Crystal record: VTaNb2N4 (P3m1)

This crystal was derived from TiTaNb2N4 (P3m1; itself made from NbN by substitution) by replacing Ti by V.

r2SCAN: meta-GGA DFT (VASP), gave the structure
PET-MAD-S 1.6: machine-learned potential, relaxed for itself

Computing times, on virtual CPUs of a shared Intel Xeon server
Method | k-points | One run
r2SCAN (VASP) | 15×15×3 | 5.5 min on 1 CPU
LAK (VASP) | 15×15×3 | 7.3 min on 1 CPU
PET-MAD-S 1.6 | n/a | under 1 s on 1 CPU
One run is the wall time to compute the 8-atom cell from scratch, at fixed geometry with those k-points, plus any analysis of its bands, orbitals and charges, which differs between methods.

The density of states is a broadened average over interpolated bands, and can be 20% or more from the value at the Fermi level itself.

data_VTaNb2N4
_symmetry_space_group_name_H-M 'P3m1'
_symmetry_Int_Tables_number 156
_cell_length_a 2.907
_cell_length_b 2.907
_cell_length_c 11.282
_cell_angle_alpha 90
_cell_angle_beta 90
_cell_angle_gamma 120
loop_
_atom_site_label
_atom_site_fract_x
_atom_site_fract_y
_atom_site_fract_z
N1 0 0 0.0091
N2 0 0 0.7539
N3 0 0 0.4968
N4 0 0 0.24
V1 0.3333 0.6667 0.1253
Nb1 0.3333 0.6667 0.6248
Nb2 0.3333 0.6667 0.3682
Ta1 0.3333 0.6667 0.8818

Formation energy (eV/atom): r2SCAN gives −1.331, PET-MAD-S 1.6 gives −1.337
Volume per atom (Å³): r2SCAN gives 10.32, PET-MAD-S 1.6 gives 10.33
Bulk modulus (GPa): PET-MAD-S 1.6 gives 282
Density of states at E_F (states/eV per atom): r2SCAN gives 0.09

It has no band gap in r2SCAN, and the states at the Fermi level are mainly Nb d and V d.

At 0 K, PET-MAD-S 1.6 finds no imaginary vibration in a supercell of 32 atoms.